RhPt2CuNi4 (I4/mmm)

RhPt2CuNi4 was derived from RhPt2Cu5 (I4/mmm) by replacing 80% of the Cu by Ni in an ordered pattern.

Method
Our DFT code relaxed the cell in r2SCAN, with our DFT code's soft PAW datasets, plane waves to 500 eV, Gaussian smearing of 0.1 eV. That geometry also served for the hybrid HSE06 (our DFT code) and LDA+SOC (VASP). A copy was also relaxed with PBEsol (our DFT code).

Computing times, on virtual CPUs of a shared AMD EPYC server
Method | k-points | One run
r2SCAN (our DFT code) | 9×9×9 | 2.6 min on 1 CPU
r2SCAN (GPAW) | 9×9×9 | not given
PBEsol (our DFT code) | 9×9×9 | 76 s on 1 CPU
LDA+SOC (VASP) | 9×9×9 | not given
r2SCAN+rVV10 (our DFT code) | 9×9×9 | 74 s on 1 CPU
HSE06 (our DFT code) | 7×7×7 | 49 s on 12 CPUs
HISS (our DFT code) | 7×7×7 | 67 s on 12 CPUs
One run is the wall time to compute the 8-atom cell from scratch, at fixed geometry with those k-points, plus any analysis of its bands, orbitals and charges, which differs between methods.

r2SCAN tends to overstate a metal's moments. HSE06 tends to make a metal's bands too wide and its moments too large, so a GGA is often nearer to measurement. The density of states is a broadened average over interpolated bands, and can be 20% or more from the value at the Fermi level itself. The spins were started parallel, and another order may lie lower.

Structure
The crystal is tetragonal (I4/mmm). Its primitive cell in extended XYZ format, in Å:
8
Lattice="-2.6302 2.6302 3.6008 2.6302 -2.6302 3.6008 2.6302 2.6302 -3.6008" pbc="T T T"
Cu 0 0 3.601
Ni 1.315 1.315 1.8
Ni -1.315 1.315 1.8
Ni 1.315 1.315 -1.8
Ni 1.315 -1.315 1.8
Rh 0 0 0
Pt 0 2.63 0
Pt 2.63 0 0

Properties
Formation energy (eV/atom): r2SCAN gives −0.061, PBEsol gives −0.043
Spin moment per atom (μB): r2SCAN gives 0.58, HSE06 gives 0.67, PBEsol gives 0.14, LDA+SOC gives 0.04
Volume per atom (Å³): r2SCAN gives 12.46, PBEsol gives 12.13
Density of states within 0.4 eV of E_F (states/eV per atom): r2SCAN gives 1.07, HSE06 gives 0.41, PBEsol gives 1.62, LDA+SOC gives 1.67

It has no band gap in r2SCAN. It has none in HSE06 or HISS either. Local-orbital PBEsol in the program CP2K has no result, as it failed a test of convergence.

Stability
At 0 K, PBEsol finds no imaginary vibration at the zone centre. Its r2SCAN energy of mixing from RhPt2Cu5 and RhPt2Ni5 in the I4/mmm structure is +7 meV/atom.